Computed properties of CsRbNiF6 (F-43m)

The starting structure is that of Rb2NiF6 (Fm-3m), with half of the Rb replaced by Cs in one ordered arrangement.

Method
We optimised the atoms and lattice with plane-wave PBEsol in Quantum ESPRESSO, keeping the symmetry. For comparison we relaxed it with the machine-learned potential MACE-MPA-0.

Computing times, on virtual CPUs of a shared server
Method | k-points | One run
PBEsol (Quantum ESPRESSO) | 5×5×5 | 2.4 min on 1 CPU
MACE-MPA-0 | n/a | under 1 s on 1 CPU
One run is the wall time to compute the 9-atom cell from scratch, at fixed geometry with those k-points, plus any analysis of its bands, orbitals and charges, which differs between methods.

The properties listed below are for a state with no moment on Ni. In PBEsol, the valence edge lies off the points of symmetry and was only roughly located, which at times puts the hole mass 10% or more off.

Structure
The crystal is cubic (F-43m). Its primitive cell in POSCAR format:
CsRbNiF6
1.0
0 4.3309 4.3309
4.3309 0 4.3309
4.3309 4.3309 0
F Ni Rb Cs
6 1 1 1
Direct
0.7934 0.7934 0.2066
0.7934 0.2066 0.7934
0.2066 0.7934 0.2066
0.2066 0.2066 0.7934
0.2066 0.7934 0.7934
0.7934 0.2066 0.2066
0 0 0
0.75 0.75 0.75
0.25 0.25 0.25

Ni has 6 F at 1.79 Å.

Properties
Property | PBEsol | MACE-MPA-0
Band gap (eV) | 1.75 | n/a
Formation energy (eV/atom) | −2.248 | n/a
Volume per atom (Å³) | 18.05 | 19.48
Harmonic-mean electron mass (m_e) | 3.978 | n/a
Harmonic-mean hole mass (m_e) | 5.40 | n/a
Highest TO phonon at Γ (cm⁻¹) | 630 | 501

In PBEsol the gap is indirect; the valence edge is mainly Ni d and F p; the conduction edge is mainly Ni d and F p.

Stability
At 0 K, PBEsol finds no imaginary vibration at the zone centre, though MACE-MPA-0 finds almost no stiffness against one strain.